Tetragonal MnPdPt2 from first principles

MnPdPt2 was modelled from MnFeCo2 (Cmm2; itself made from Fe by substitution) by replacing Fe by Pd, then replacing Co by Pt.

VASP relaxed the cell in PBE, with PBE PAW potentials (Mn_pv, Pd, Pt), a 500 eV cutoff, Gaussian smearing of 0.1 eV. That geometry also served for r2SCAN (VASP). A copy was also relaxed with the machine-learned potential MACE-MPA-0.

Computing times, on virtual CPUs of a shared server
Method | k-points | One run
PBE (VASP) | 13×13×3 | 3.3 min on 6 CPUs
r2SCAN (VASP) | 13×13×3 | 19 min on 8 CPUs
MACE-MPA-0 | n/a | under 1 s on 1 CPU
One run is the wall time to compute the 8-atom cell from scratch, at fixed geometry with those k-points, plus any analysis of its bands, orbitals and charges, which differs between methods.

The density of states is a broadened average over interpolated bands, and can be 20% or more from the value at the Fermi level itself. The formation energy's elemental references include antiferromagnetic fcc Mn. The spins were started parallel, and another order may lie lower.

Tetragonal, P4mm (No. 99), with a = 2.844 Å, c = 15.037 Å
Mn 1b (1/2, 1/2, 0.6218), 1b (1/2, 1/2, 0.3787)
Pd 1a (0, 0, 0.9995), 1a (0, 0, 0.7388)
Pt 1b (1/2, 1/2, 0.8718), 1a (0, 0, 0.5007), 1a (0, 0, 0.2616), 1b (1/2, 1/2, 0.1273)

Property | Method and value
Formation energy (eV/atom) | PBE gives −0.175, MACE-MPA-0 gives −0.210
Spin moment per atom (μB) | PBE gives 1.02, r2SCAN gives 1.03
Volume per atom (Å³) | PBE gives 15.20, MACE-MPA-0 gives 15.24
Bulk modulus (GPa) | MACE-MPA-0 gives 189
Density of states at E_F (states/eV per atom) | PBE gives 1.12, r2SCAN gives 0.80

It has no band gap in PBE, and the states at the Fermi level are mainly Pt d and Pd d.

At 0 K, MACE-MPA-0 finds no imaginary vibration in a supercell of 32 atoms.